Computed properties of ThCdSe3 (Cmcm)

This crystal was modelled from ThMnSe3 (Cmcm) by replacing Mn by Cd.

Method
The DFT code relaxed the cell in PBEsol, with the DFT code's soft PAW datasets, plane waves to 420 eV, Gaussian smearing of 0.1 eV. That geometry also served for the hybrid HSE06 and r2SCAN. A copy was also relaxed with the machine-learned potential SevenNet-l3i5.

Computing times, on virtual CPUs of a shared Intel Xeon (Granite Rapids) server
Method | k-points | One run
PBEsol | 9×9×4 | 2.1 min on 4 CPUs
r2SCAN | 9×9×4 | 3.7 min on 2 CPUs
HSE06 | 5×5×2 | 2.2 min on 12 CPUs
SevenNet-l3i5 | n/a | under 1 s on 1 CPU
One run is the wall time to compute the 10-atom cell from scratch, at fixed geometry with those k-points, plus any analysis of its bands, orbitals and charges, which differs between methods.

Spin-orbit coupling is left out of the properties listed below, though the crystal holds Th.

Structure
data_ThCdSe3
_symmetry_space_group_name_H-M 'Cmcm'
_symmetry_Int_Tables_number 63
_cell_length_a 4.079
_cell_length_b 13.332
_cell_length_c 9.201
_cell_angle_alpha 90
_cell_angle_beta 90
_cell_angle_gamma 90
loop_
_atom_site_label
_atom_site_fract_x
_atom_site_fract_y
_atom_site_fract_z
Cd1 0 0 0
Se1 0 0.0919 0.75
Se2 0 0.6516 0.0587
Th1 0 0.2481 0.25

Th has 8 Se at 2.95 to 3.14 Å; Cd has 6 Se at 2.61 to 2.92 Å.

Properties
Property | Method and value
Band gap (eV) | PBEsol gives 0.81, HSE06 gives 1.73, r2SCAN gives 1.39
Formation energy (eV/atom) | PBEsol gives −1.243, SevenNet-l3i5 gives −1.241
Volume per atom (Å³) | PBEsol gives 25.02, SevenNet-l3i5 gives 26.36
Bulk modulus (GPa) | SevenNet-l3i5 gives 66
Harmonic-mean electron mass (m_e) | PBEsol gives 0.204, r2SCAN gives 0.299

In PBEsol the gap is direct; the valence edge is mainly Se p; the conduction edge is mainly Cd s and Th d.

Stability
At 0 K, SevenNet-l3i5 finds a vibration that is very soft or unstable.